Tetragonal Mg3Zr4 from first principles

The starting structure is a calculated one from the Alexandria database (agm003258657).

We optimised the atoms and lattice with plane-wave r2SCAN in our DFT code, keeping the symmetry. We then ran the hybrid HSE06 (our DFT code) on the result. For comparison we relaxed it with PBEsol (our DFT code) and the machine-learned potential PET-MAD-S 1.6.

Computing times, on virtual CPUs of a shared Intel Xeon server
Method | k-points | One run
r2SCAN (our DFT code) | 12×12×12 | 2 min on 4 CPUs
r2SCAN (VASP) | 12×12×12 | not given
PBEsol (our DFT code) | 12×12×12 | 3.8 min on 2 CPUs
HSE06 (our DFT code) | 11×11×11 | 2.9 min on 16 CPUs
HSEsol (our DFT code) | 11×11×11 | 1.7 min on 16 CPUs
PET-MAD-S 1.6 | n/a | under 1 s on 1 CPU
One run is the wall time to compute the 7-atom cell from scratch, at fixed geometry with those k-points, plus any analysis of its bands, orbitals and charges, which differs between methods.

HSE06 tends to make a metal's bands too wide and its moments too large, so a GGA is often nearer to measurement. The density of states is a broadened average over interpolated bands, and can be 20% or more from the value at the Fermi level itself.

The crystal is tetragonal (I4/mmm). Its primitive cell in POSCAR format:
Mg3Zr4
1.0
0 -3.0794 0
-3.0794 0 0
1.5397 -1.5397 -17.0637
Mg Zr
3 4
Direct
0 0 0
0.2852 0.7148 0.4296
0.7148 0.2852 0.5704
0.141 0.859 0.7181
0.859 0.141 0.2819
0.425 0.575 0.15
0.575 0.425 0.85

Formation energy (eV/atom): r2SCAN gives −0.021, PBEsol gives −0.018, PET-MAD-S 1.6 gives 0.003
Volume per atom (Å³): r2SCAN gives 23.12, PBEsol gives 22.28, PET-MAD-S 1.6 gives 23.23
Density of states at E_F (states/eV per atom): r2SCAN gives 0.65, HSE06 gives 0.50, PBEsol gives 0.71
Highest phonon at Γ (cm⁻¹): PBEsol gives 232, PET-MAD-S 1.6 gives 235

It has no band gap in r2SCAN, and the states at the Fermi level are mainly Zr d. It has none in HSE06 or HSEsol either.

At 0 K, PBEsol finds no imaginary vibration at the zone centre, though PET-MAD-S 1.6 finds almost no stiffness against one strain.